Relaxed structures: ScZn

Films of ScZn with (110) faces were cut to different thicknesses. Each has the bulk's composition, and bare surfaces. The in-plane lattice was held at the bulk's, and all atoms relaxed.

The (110) surface of ScZn (Pm-3m), 4.7 Å film, relaxed in r2SCAN:
4
Lattice="3.331 0 0 0 4.7108 0 0 0 15.3347" pbc="T T F"
Sc 0 2.355 6.493
Zn 1.666 0 6.635
Zn 1.666 2.355 8.7
Sc 0 0 8.842

The (110) surface of ScZn (Pm-3m), 4.7 Å film, relaxed in PBEsol:
4
Lattice="3.3018 0 0 0 4.6695 0 0 0 15.3347" pbc="T T F"
Sc 0 2.335 6.517
Zn 1.651 0 6.639
Zn 1.651 2.335 8.696
Sc 0 0 8.817

The (110) surface of ScZn (Pm-3m), 4.7 Å film, relaxed in r2SCAN+D3(BJ)-ATM:
4
Lattice="3.3149 0 0 0 4.688 0 0 0 15.3347" pbc="T T F"
Sc 0 2.344 6.365
Zn 1.657 0 6.7
Zn 1.657 2.344 8.635
Sc 0 0 8.969

The (110) surface of ScZn (Pm-3m), 7.0 Å film, relaxed in r2SCAN:
6
Lattice="3.331 0 0 0 4.7108 0 0 0 17.6694" pbc="T T F"
Sc 0 2.355 6.481
Zn 1.666 0 6.55
Sc 0 0 8.835
Zn 1.666 2.355 8.835
Zn 1.666 0 11.119
Sc 0 2.355 11.188

The (110) surface of ScZn (Pm-3m), 7.0 Å film, relaxed in PBEsol:
6
Lattice="3.3018 0 0 0 4.6695 0 0 0 17.6694" pbc="T T F"
Sc 0 2.335 6.507
Zn 1.651 0 6.578
Sc 0 0 8.835
Zn 1.651 2.335 8.835
Zn 1.651 0 11.091
Sc 0 2.335 11.162

The (110) surface of ScZn (Pm-3m), 7.0 Å film, relaxed in r2SCAN+D3(BJ)-ATM:
6
Lattice="3.3149 0 0 0 4.688 0 0 0 17.6694" pbc="T T F"
Sc 0 2.344 6.482
Zn 1.657 0 6.558
Sc 0 0 8.835
Zn 1.657 2.344 8.835
Zn 1.657 0 11.112
Sc 0 2.344 11.187

The (110) surface of ScZn (Pm-3m), 9.3 Å film, relaxed in r2SCAN:
8
Lattice="3.331 0 0 0 4.7108 0 0 0 20.0041" pbc="T T F"
Sc 0 2.355 6.436
Zn 1.666 0 6.566
Zn 1.666 2.355 8.766
Sc 0 0 8.875
Sc 0 2.355 11.129
Zn 1.666 0 11.238
Zn 1.666 2.355 13.438
Sc 0 0 13.568

The (110) surface of ScZn (Pm-3m), 9.3 Å film, relaxed in PBEsol:
8
Lattice="3.3018 0 0 0 4.6695 0 0 0 20.0041" pbc="T T F"
Sc 0 2.335 6.47
Zn 1.651 0 6.609
Zn 1.651 2.335 8.773
Sc 0 0 8.89
Sc 0 2.335 11.114
Zn 1.651 0 11.231
Zn 1.651 2.335 13.395
Sc 0 0 13.534

The (110) surface of ScZn (Pm-3m), 9.3 Å film, relaxed in r2SCAN+D3(BJ)-ATM:
8
Lattice="3.3149 0 0 0 4.688 0 0 0 20.0041" pbc="T T F"
Sc 0 2.344 6.436
Zn 1.657 0 6.584
Zn 1.657 2.344 8.762
Sc 0 0 8.885
Sc 0 2.344 11.119
Zn 1.657 0 11.242
Zn 1.657 2.344 13.42
Sc 0 0 13.568

The (110) surface of ScZn (Pm-3m), 11.7 Å film, relaxed in r2SCAN:
10
Lattice="3.331 0 0 0 4.7108 0 0 0 22.3388" pbc="T T F"
Zn 1.666 0 6.539
Sc 0 2.355 6.462
Sc 0 0 8.831
Zn 1.666 2.355 8.785
Zn 1.666 0 11.169
Sc 0 2.355 11.169
Sc 0 0 13.508
Zn 1.666 2.355 13.553
Zn 1.666 0 15.8
Sc 0 2.355 15.876

The (110) surface of ScZn (Pm-3m), 11.7 Å film, relaxed in PBEsol:
10
Lattice="3.3018 0 0 0 4.6695 0 0 0 22.3388" pbc="T T F"
Sc 0 2.335 6.508
Zn 1.651 0 6.588
Zn 1.651 2.335 8.808
Sc 0 0 8.852
Zn 1.651 0 11.169
Sc 0 2.335 11.169
Sc 0 0 13.487
Zn 1.651 2.335 13.531
Zn 1.651 0 15.751
Sc 0 2.335 15.83

The (110) surface of ScZn (Pm-3m), 11.7 Å film, relaxed in r2SCAN+D3(BJ)-ATM:
10
Lattice="3.3149 0 0 0 4.688 0 0 0 22.3388" pbc="T T F"
Sc 0 2.344 6.471
Zn 1.657 0 6.56
Sc 0 0 8.844
Zn 1.657 2.344 8.793
Zn 1.657 0 11.169
Sc 0 2.344 11.169
Sc 0 0 13.495
Zn 1.657 2.344 13.546
Zn 1.657 0 15.779
Sc 0 2.344 15.868
